Relaxed structures: Zr6CN3

In Zr6CN3, one N atom in 9 (site 1 of 3) was replaced by B, O or S. All runs used one cell of 30 atoms, in which the atoms and the lattice relaxed.

B substituting for N (site 1 of 3) in Zr6CN3 (R3), 1 in 9, relaxed in PBE (VASP):
30
Lattice="-5.7061 0 0 2.8531 -4.9417 0 0 0 15.9052" pbc="T T T"
N -2.853 -1.647 0.131
Zr -0.925 -4.907 1.361
Zr 1.859 -3.289 1.361
Zr -0.934 -1.687 1.361
N 0 0 2.586
N 0 -3.294 2.763
Zr 1.011 -4.922 3.991
Zr -1.915 -3.356 3.991
Zr 0.904 -1.605 3.991
C -2.853 -1.647 5.205
N 0 0 5.404
Zr -3.781 -3.257 6.618
Zr -0.995 -1.646 6.618
Zr -3.783 -0.038 6.618
N 0 -3.294 7.845
N -2.853 -1.647 8.023
Zr 0.913 -4.898 9.257
Zr -1.845 -3.283 9.257
Zr 0.932 -1.702 9.257
C 0 0 10.504
N 0 -3.294 10.646
Zr -3.799 -3.286 11.88
Zr -0.96 -1.647 11.88
Zr -3.8 -0.008 11.88
N -2.853 -1.647 13.164
B 0 0 13.325
Zr -1.907 -3.194 14.599
Zr -4.665 -1.694 14.599
Zr -1.987 -0.055 14.599
C 0 -3.294 15.865

O substituting for N (site 1 of 3) in Zr6CN3 (R3), 1 in 9, relaxed in PBE (VASP):
30
Lattice="-5.6835 0 0 2.8418 -4.9221 0 0 0 15.8282" pbc="T T T"
N -2.842 -1.641 0.084
Zr -0.928 -4.886 1.315
Zr 1.853 -3.283 1.315
Zr -0.925 -1.675 1.315
N 0 0 2.555
N 0 -3.281 2.72
Zr 1.006 -4.902 3.964
Zr -1.906 -3.342 3.964
Zr 0.9 -1.6 3.964
C -2.842 -1.641 5.176
N 0 0 5.373
Zr -3.768 -3.246 6.589
Zr -0.989 -1.64 6.589
Zr -3.769 -0.036 6.589
N 0 -3.281 7.835
N -2.842 -1.641 8.002
Zr 0.903 -4.883 9.236
Zr -1.839 -3.262 9.236
Zr 0.936 -1.699 9.236
C 0 0 10.473
N 0 -3.281 10.651
Zr -0.969 -4.92 11.847
Zr 1.903 -3.301 11.847
Zr -0.934 -1.623 11.847
N -2.842 -1.641 13.104
O 0 0 13.282
Zr -1.929 -3.227 14.53
Zr -4.672 -1.638 14.53
Zr -1.925 -0.057 14.53
C 0 -3.281 15.727

S substituting for N (site 1 of 3) in Zr6CN3 (R3), 1 in 9, relaxed in PBE (VASP):
30
Lattice="-5.733 0 0 2.8665 -4.9649 0 0 0 15.9846" pbc="T T T"
N -2.867 -1.655 0.172
Zr -0.943 -4.924 1.392
Zr 1.869 -3.319 1.392
Zr -0.927 -1.686 1.392
N 0 0 2.62
N 0 -3.31 2.793
Zr 1.017 -4.944 4.026
Zr -1.923 -3.373 4.026
Zr 0.907 -1.613 4.026
C -2.867 -1.655 5.225
N 0 0 5.432
Zr -3.799 -3.271 6.639
Zr -1.001 -1.655 6.639
Zr -3.8 -0.039 6.639
N 0 -3.31 7.869
N -2.867 -1.655 8.046
Zr 0.915 -4.923 9.27
Zr -1.855 -3.296 9.27
Zr 0.939 -1.711 9.27
C 0 0 10.506
N 0 -3.31 10.676
Zr -3.825 -3.27 11.859
Zr -0.988 -1.678 11.859
Zr -3.786 -0.017 11.859
N -2.867 -1.655 13.218
S 0 0 13.421
Zr -1.887 -3.148 14.753
Zr -4.649 -1.757 14.753
Zr -2.063 -0.06 14.753
C 0 -3.31 15.972
